Orthorhombic V3Co6ZnGa2 from first principles

This crystal was built from VCo2Ga (Fm-3m) by replacing 33.3% of the Ga by Zn in an ordered pattern.

r2SCAN: meta-GGA DFT (our DFT code), gave the structure
PBEsol: plane-wave DFT (our DFT code), relaxed for itself
PET-OMat-S: machine-learned potential, relaxed for itself

Computing times, on virtual CPUs of a shared AMD EPYC server
Method | k-points | One run
r2SCAN (our DFT code) | 8×8×8 | 2.1 min on 2 CPUs
PBEsol (our DFT code) | 8×8×8 | 94 s on 2 CPUs
r2SCAN (our DFT code, second run) | 8×8×8 | 97 s on 2 CPUs
MVS (VASP) | 8×8×8 | not given
PET-OMat-S | n/a | under 1 s on 1 CPU
PBEsol+DMFT (w2dynamics) | 8×8×8 | not given
One run is the wall time to compute the 12-atom cell from scratch, at fixed geometry with those k-points, plus any analysis of its bands, orbitals and charges, which differs between methods. DMFT's k-points and times are for primitive cells, which can have fewer atoms, and one run covers its bands and all the iterations of its loop.

r2SCAN tends to overstate a metal's moments. Bulk V3Co6ZnGa2 was computed with parallel spins. At its relaxed geometry under PBEsol, one antiparallel start ends about 25 meV per magnetic atom higher, and no other order was tried. That test may not hold for r2SCAN, which finds much larger moments.

The crystal is orthorhombic (Immm). Its primitive cell in fractional coordinates:
a, b, c = 4.034, 5.71, 6.989 Å; α, β, γ = 65.89°, 106.78°, 90°
V 0 0 0
V 0.3348 0.6652 0.6696
V 0.6652 0.3348 0.3304
Co 0.5 0.2487 0
Co 0.8328 0.9178 0.6656
Co 0.1672 0.5834 0.3344
Co 0.5 0.7513 0
Co 0.8328 0.4166 0.6656
Co 0.1672 0.0822 0.3344
Zn 0 0.5 0
Ga 0.3331 0.1669 0.6662
Ga 0.6669 0.8331 0.3338

Formation energy (eV/atom): r2SCAN gives −0.266, PBEsol gives −0.287, PET-OMat-S gives −0.257
Spin moment per atom (μB): r2SCAN gives 0.42, PBEsol gives 0.42
Volume per atom (Å³): r2SCAN gives 11.62, PBEsol gives 11.40, PET-OMat-S gives 11.87
Bulk modulus (GPa): PBEsol gives 224, PET-OMat-S gives 198

It has no band gap in r2SCAN, and the states at the Fermi level are mainly V d and Co d. The hybrid HSE06 in our DFT code has no result, as its electronic state failed the program's own checks. The hybrid HISS in our DFT code has no result, as its electronic state failed the program's own checks. Dynamical mean-field theory (PBEsol+DMFT in w2dynamics; U = 7.3 eV and J = 0.88 eV on Co d; U = 4.9 eV and J = 0.64 eV on V d) describes the paramagnet at 600 K. Such results depend on U and J. The paramagnet is a metal whose quasiparticles are damped, so its mass enhancement is rough. It has a mass enhancement of 1.9 and no large unscreened d moment.

At 0 K, r2SCAN finds no imaginary vibration at the zone centre.